Crystal record: ZrPdAuIn (P4mm)

ZrPdAuIn was derived from ZrNiAuIn (P4mm; itself made from ZrNi2In by substitution) by replacing Ni by Pd.

How was it computed?
Quantum ESPRESSO relaxed the cell in PBE, with GBRV 1.5 ultrasoft PBE pseudopotentials, cutoffs of 50 Ry for the orbitals and 400 Ry for the density, and Gaussian smearing of 0.1 eV. That geometry also served for SCAN (VASP). A copy was also relaxed with the machine-learned potential PET-OMat-S.

Computing times, on virtual CPUs of a shared server
Method | k-points | One run
PBE (Quantum ESPRESSO) | 11×11×6 | 83 s on 4 CPUs
SCAN (VASP) | 11×11×6 | not given
PET-OMat-S | n/a | under 1 s on 1 CPU
One run is the wall time to compute the 4-atom cell from scratch, at fixed geometry with those k-points, plus any analysis of its bands, orbitals and charges, which differs between methods.

The density of states is a broadened average over interpolated bands, and can be 20% or more from the value at the Fermi level itself. The Fermi velocity is from interpolated bands, which at times puts it 10 to 20% too low.

Where are the atoms?
The crystal is tetragonal (P4mm). Its primitive cell in POSCAR format:
ZrPdAuIn
1.0
3.4919 0 0
0 3.4919 0
0 0 6.4651
Pd Zr In Au
1 1 1 1
Direct
0.5 0.5 0.2743
0 0 0.4913
0 0 0.0059
0.5 0.5 0.7284

What does the calculation predict?
Property | PBE | PET-OMat-S | SCAN
Formation energy (eV/atom) | −0.510 | −0.522 | n/a
Volume per atom (Å³) | 19.71 | 19.80 | n/a
Bulk modulus (GPa) | n/a | 89 | n/a
Density of states at E_F (states/eV per atom) | 0.46 | n/a | 0.35
Mean Fermi velocity (10⁵ m/s) | 5.2 | n/a | 6.6

It has no band gap in PBE.

What is known of its stability?
At 0 K, PET-OMat-S finds a vibration that is very soft or unstable.